Relaxed structures: WMo3N4

One point defect at a time was put into WMo3N4: N vacancy (next to 3 Mo and 3 W); Mo vacancy (site 2 of 2); W vacancy. The perfect cell has 32 atoms. Its lattice was held, and the atoms relaxed.

A neutral N vacancy (next to 3 Mo and 3 W) in WMo3N4 (P-3m1), 32-atom cell, relaxed in PBE:
{"group": "P3m1", "cell": {"a": 5.714, "c": 11.462}, "sites": [["Mo", "1b", "1/3", "2/3", 0.0005], ["Mo", "1b", "1/3", "2/3", 0.2491], ["Mo", "1b", "1/3", "2/3", 0.7505], ["Mo", "3d", 0.3316, 0.1658, 0.0007], ["Mo", "3d", 0.3331, 0.1666, 0.7511], ["Mo", "3d", 0.3338, 0.1669, 0.2506], ["N", "1a", 0, 0, 0.1348], ["N", "1c", "2/3", "1/3", 0.6264], ["N", "1c", "2/3", "1/3", 0.873], ["N", "3d", 0.003, 0.5015, 0.1279], ["N", "3d", 0.1661, 0.3322, 0.6276], ["N", "3d", 0.1666, 0.3331, 0.8705], ["N", "3d", 0.5009, 0.0018, 0.3713], ["W", "1b", "1/3", "2/3", 0.4985], ["W", "3d", 0.3305, 0.1653, 0.4991]]}

A neutral W vacancy in WMo3N4 (P-3m1), 32-atom cell, relaxed in PBE:
{"group": "P3m1", "cell": {"a": 5.714, "c": 11.462}, "sites": [["Mo", "1b", "1/3", "2/3", 0.258], ["Mo", "1b", "1/3", "2/3", 0.742], ["Mo", "1b", "1/3", "2/3", 0], ["Mo", "3d", 0.3272, 0.1636, 0.749], ["Mo", "3d", 0.3334, 0.1667, 0], ["Mo", "3d", 0.3394, 0.1697, 0.251], ["N", "1a", 0, 0, 0.1306], ["N", "1a", 0, 0, 0.3735], ["N", "1c", "2/3", "1/3", 0.6258], ["N", "1c", "2/3", "1/3", 0.8692], ["N", "3d", 0.0008, 0.5004, 0.1304], ["N", "3d", 0.1648, 0.3296, 0.6272], ["N", "3d", 0.167, 0.3341, 0.8696], ["N", "3d", 0.5019, 0.0039, 0.3726], ["W", "3d", 0.3329, 0.1664, 0.5001]]}
